Relaxed structures: Cu2CdGeSe4

One point defect at a time was put into Cu2CdGeSe4: Ge-on-Cu antisite; Ge vacancy; Ge-on-Cd antisite. The perfect cell has 32 atoms. Its lattice was held, and the atoms relaxed.

A neutral Ge-on-Cu antisite in Cu2CdGeSe4 (I-42m), 32-atom cell, relaxed in r2SCAN:
{"group": "I-4", "cell": {"a": 8.165, "c": 22.166}, "sites": [["Cd", "8g", 0.2408, 0.7492, 0.8788], ["Cu", "2a", 0, 0, 0], ["Cu", "2b", 0, 0, 0.5], ["Cu", "2d", 0, 0.5, 0.75], ["Cu", "4e", 0, 0, 0.245], ["Cu", "4f", 0, 0.5, 0.0037], ["Ge", "2c", 0, 0.5, 0.25], ["Ge", "8g", 0.2432, 0.2564, 0.8779], ["Se", "8g", 0.0152, 0.2258, 0.3148], ["Se", "8g", 0.0153, 0.7462, 0.5534], ["Se", "8g", 0.0164, 0.253, 0.8074], ["Se", "8g", 0.0197, 0.7522, 0.0571]]}

A neutral Ge-on-Cu antisite in Cu2CdGeSe4 (I-42m), 32-atom cell, relaxed in PBE:
{"group": "I-4", "cell": {"a": 8.252, "c": 22.476}, "sites": [["Cd", "8g", 0.2415, 0.7493, 0.8784], ["Cu", "2a", 0, 0, 0], ["Cu", "2b", 0, 0, 0.5], ["Cu", "2d", 0, 0.5, 0.75], ["Cu", "4e", 0, 0, 0.2447], ["Cu", "4f", 0, 0.5, 0.0029], ["Ge", "2c", 0, 0.5, 0.25], ["Ge", "8g", 0.2434, 0.2552, 0.8781], ["Se", "8g", 0.0143, 0.747, 0.5534], ["Se", "8g", 0.0148, 0.226, 0.3142], ["Se", "8g", 0.0155, 0.2532, 0.8071], ["Se", "8g", 0.0175, 0.7516, 0.0564]]}

A neutral Ge vacancy in Cu2CdGeSe4 (I-42m), 32-atom cell, spin-polarized, relaxed in r2SCAN:
{"group": "I-4m2", "cell": {"a": 8.165, "c": 22.166}, "sites": [["Cd", "4e", 0, 0, 0.2522], ["Cd", "4f", 0, 0.5, 0.5113], ["Cu", "16j", 0.239, 0.2525, 0.6214], ["Ge", "2a", 0, 0, 0], ["Ge", "2c", 0, 0.5, 0.25], ["Ge", "2d", 0, 0.5, 0.75], ["Se", "8i", 0, 0.2168, 0.5641], ["Se", "8i", 0, 0.2344, 0.0662], ["Se", "8i", 0, 0.2673, 0.818], ["Se", "8i", 0, 0.2701, 0.3193]]}

A neutral Ge vacancy in Cu2CdGeSe4 (I-42m), 32-atom cell, spin-polarized, relaxed in PBE:
{"group": "I-4m2", "cell": {"a": 8.252, "c": 22.476}, "sites": [["Cd", "4e", 0, 0, 0.252], ["Cd", "4f", 0, 0.5, 0.5115], ["Cu", "16j", 0.2394, 0.2523, 0.6215], ["Ge", "2a", 0, 0, 0], ["Ge", "2c", 0, 0.5, 0.25], ["Ge", "2d", 0, 0.5, 0.75], ["Se", "8i", 0, 0.2174, 0.5644], ["Se", "8i", 0, 0.2357, 0.0664], ["Se", "8i", 0, 0.2661, 0.8185], ["Se", "8i", 0, 0.2687, 0.3197]]}

A neutral Ge-on-Cd antisite in Cu2CdGeSe4 (I-42m), 32-atom cell, relaxed in r2SCAN:
{"group": "I-4m2", "cell": {"a": 8.165, "c": 22.166}, "sites": [["Cd", "2b", 0, 0, 0.5], ["Cd", "2c", 0, 0.5, 0.25], ["Cd", "2d", 0, 0.5, 0.75], ["Cu", "16j", 0.2491, 0.2507, 0.625], ["Ge", "2a", 0, 0, 0], ["Ge", "4e", 0, 0, 0.25], ["Ge", "4f", 0, 0.5, 0.0006], ["Se", "8i", 0, 0.2304, 0.3175], ["Se", "8i", 0, 0.2309, 0.8176], ["Se", "8i", 0, 0.2697, 0.5672], ["Se", "8i", 0, 0.2732, 0.0692]]}

A neutral Ge-on-Cd antisite in Cu2CdGeSe4 (I-42m), 32-atom cell, relaxed in PBE:
{"group": "I-4m2", "cell": {"a": 8.252, "c": 22.476}, "sites": [["Cd", "2b", 0, 0, 0.5], ["Cd", "2c", 0, 0.5, 0.25], ["Cd", "2d", 0, 0.5, 0.75], ["Cu", "16j", 0.2486, 0.2497, 0.875], ["Ge", "2a", 0, 0, 0], ["Ge", "4e", 0, 0, 0.2505], ["Ge", "4f", 0, 0.5, 0.5004], ["Se", "8i", 0, 0.2318, 0.8177], ["Se", "8i", 0, 0.2326, 0.3183], ["Se", "8i", 0, 0.2672, 0.5681], ["Se", "8i", 0, 0.2695, 0.0686]]}
